Crystal record: ZrTa4C5 (R-3m)

The starting structure is that of TaC (Fm-3m), with 1/5 of the Ta replaced by Zr in one ordered arrangement.

Method
The geometry is from PBEsol (Quantum ESPRESSO, 50 Ry cutoff) under symmetry constraints. Values from the machine-learned potential PET-OMAD-S follow a separate relaxation.

Computing times, on virtual CPUs of a shared server
Method | k-points | One run
PBEsol (Quantum ESPRESSO) | 11×11×11 | 3.6 min on 8 CPUs
PET-OMAD-S | n/a | under 1 s on 1 CPU
One run is the wall time to compute the 10-atom cell from scratch, at fixed geometry with those k-points, plus any analysis of its bands, orbitals and charges, which differs between methods.

The density of states is a broadened average over interpolated bands, and can be 20% or more from the value at the Fermi level itself. The formation energy's elemental references include diamond-cubic C. The k-mesh alone can make changes of about 3% in the density of states, so its trend here is hardly resolved.

Properties
Property | Method and value
Formation energy (eV/atom) | PBEsol gives −0.752, PET-OMAD-S gives −0.772
Volume per atom (Å³) | PBEsol gives 11.24, PET-OMAD-S gives 11.24
Bulk modulus (GPa) | PET-OMAD-S gives 288
Density of states at E_F (states/eV per atom) | PBEsol gives 0.28

It has no band gap in PBEsol, and the states at the Fermi level are mainly Ta d and C p.

Stability
At 0 K, PET-OMAD-S finds no imaginary vibration in a supercell of 40 atoms.

Structure
The crystal is trigonal (R-3m). Its primitive cell in fractional coordinates:
a, b, c = 3.167, 3.167, 13.071 Å; α, β, γ = 96.96°, 96.96°, 60°
C 0.3988 0.3988 0.1964
C 0.7973 0.7973 0.3919
C 0.2027 0.2027 0.6081
C 0.6012 0.6012 0.8036
C 0 0 0
Zr 0.5 0.5 0.5
Ta 0.6996 0.6996 0.0989
Ta 0.0983 0.0983 0.295
Ta 0.9017 0.9017 0.705
Ta 0.3004 0.3004 0.9011